Relaxed structures: TaNbP2

Films of TaNbP2 with (010) faces were cut to different thicknesses. Each has the bulk's composition, and bare surfaces. Indices refer to the conventional cell of the ordered crystal (Imm2). On the tetragonal axes of the simpler crystal in which Nb and Ta aren't told apart, (010) is of the type {100}. The in-plane lattice was held at the bulk's, and all atoms relaxed.

The (010) surface of TaNbP2 (Imm2), 5.0 Å film, relaxed in PBEsol (VASP):
12
Lattice="11.296 0 0 0 3.3064 0 0 0 16.32" pbc="T T F"
P 1.739 0 6.484
Nb 11.196 1.653 6.54
Ta 8.712 0 6.574
P 4.637 1.653 6.608
Nb 5.66 0 8.16
P 10.472 0 8.16
Ta 2.733 1.653 8.16
P 7.687 1.653 8.16
Ta 8.712 0 9.746
P 4.637 1.653 9.712
P 1.739 0 9.836
Nb 11.196 1.653 9.78

The (010) surface of TaNbP2 (Imm2), 6.6 Å film, relaxed in PBEsol (VASP):
16
Lattice="11.296 0 0 0 3.3064 0 0 0 17.98" pbc="T T F"
P 4.62 1.653 6.372
P 1.666 0 6.462
Ta 8.755 0 6.717
Nb 11.151 1.653 6.716
Nb 5.684 0 7.942
Ta 2.799 1.653 7.989
P 7.649 1.653 8.183
P 10.423 0 8.412
P 4.775 1.653 9.568
P 2.001 0 9.797
Ta 8.447 0 9.991
Nb 0.036 1.653 10.038
Nb 5.503 0 11.264
Ta 3.107 1.653 11.263
P 7.314 1.653 11.518
P 10.268 0 11.608

The (010) surface of TaNbP2 (Imm2), 8.3 Å film, relaxed in PBEsol (VASP):
20
Lattice="11.296 0 0 0 3.3064 0 0 0 19.64" pbc="T T F"
P 1.7 0 6.505
P 4.669 1.653 6.506
Ta 8.699 0 6.588
Nb 11.169 1.653 6.56
Nb 5.631 0 8.131
Ta 2.817 1.653 8.073
P 7.593 1.653 8.111
P 10.407 0 8.228
P 1.964 0 9.82
Ta 8.469 0 9.82
Nb 0.066 1.653 9.82
P 4.698 1.653 9.82
P 10.407 0 11.412
Nb 5.631 0 11.509
P 7.593 1.653 11.529
Ta 2.817 1.653 11.567
P 1.7 0 13.135
Ta 8.699 0 13.052
P 4.669 1.653 13.134
Nb 11.169 1.653 13.08

The (010) surface of TaNbP2 (Imm2), 10.0 Å film, relaxed in PBEsol (VASP):
24
Lattice="11.296 0 0 0 3.3064 0 0 0 21.3" pbc="T T F"
P 1.683 0 6.445
P 4.647 1.653 6.455
Nb 11.147 1.653 6.644
Ta 8.706 0 6.666
Nb 5.657 0 8.032
Ta 2.787 1.653 8.004
P 7.616 1.653 8.168
P 10.42 0 8.312
P 4.715 1.653 9.701
P 1.926 0 9.757
Ta 8.489 0 9.893
Nb 0.029 1.653 9.938
Nb 5.677 0 11.362
Ta 2.841 1.653 11.407
P 7.574 1.653 11.543
P 10.363 0 11.6
P 4.772 1.653 12.988
P 1.968 0 13.132
Ta 8.435 0 13.296
Nb 0.009 1.653 13.268
Ta 3.058 1.653 14.634
Nb 5.499 0 14.656
P 10.295 0 14.845
P 7.331 1.653 14.855
